Relaxed structures: W2SSe3

One point defect at a time was put into W2SSe3: S vacancy; Se vacancy (site 3 of 3); Se-on-W antisite (next to 6 Se). The perfect cell has 24 atoms. Its lattice was held, and the atoms relaxed.

A neutral Se vacancy (site 3 of 3) in W2SSe3 (P3m1), 24-atom cell, relaxed in PBE+D3(BJ) (VASP):
{"group": "P3m1", "cell": {"a": 6.495, "c": 12.628}, "sites": [["S", "1c", "2/3", "1/3", 0.1225], ["S", "3d", 0.167, 0.3339, 0.1225], ["Se", "1a", 0, 0, 0.8923], ["Se", "1c", "2/3", "1/3", 0.3792], ["Se", "3d", 0.0062, 0.5031, 0.8831], ["Se", "3d", 0.1661, 0.3323, 0.3791], ["Se", "3d", 0.5001, 0.0002, 0.6179], ["W", "1a", 0, 0, 0.2431], ["W", "1c", "2/3", "1/3", 0.7508], ["W", "3d", 0, 0.5, 0.2438], ["W", "3d", 0.1578, 0.3156, 0.7517]]}

A neutral Se-on-W antisite (next to 6 Se) in W2SSe3 (P3m1), 24-atom cell, spin-polarized, relaxed in PBE+D3(BJ) (VASP):
24
Lattice="6.495 0 0 -3.2475 5.6248 0 0 0 12.6283" pbc="T T T"
S 0.016 0.014 1.538
S 3.262 0.009 1.531
S -1.611 2.825 1.537
S 1.634 2.828 1.531
W 4.882 0.949 3.062
W 1.643 0.953 3.061
W 0.014 3.763 3.063
W 3.258 3.761 3.062
Se 0.017 0.015 4.768
Se 3.261 0.01 4.776
Se -1.611 2.825 4.771
Se 1.635 2.827 4.776
Se 4.946 0.848 7.714
Se 3.203 3.867 7.714
Se 1.674 0.972 7.815
Se -0.009 3.75 7.813
W 0.066 0.043 9.499
Se 4.259 2.464 9.522
W 1.613 2.9 9.496
W 0.066 5.579 9.496
Se 1.674 0.971 11.182
Se -0.014 3.747 11.168
Se 4.943 0.832 11.295
Se 3.188 3.872 11.295
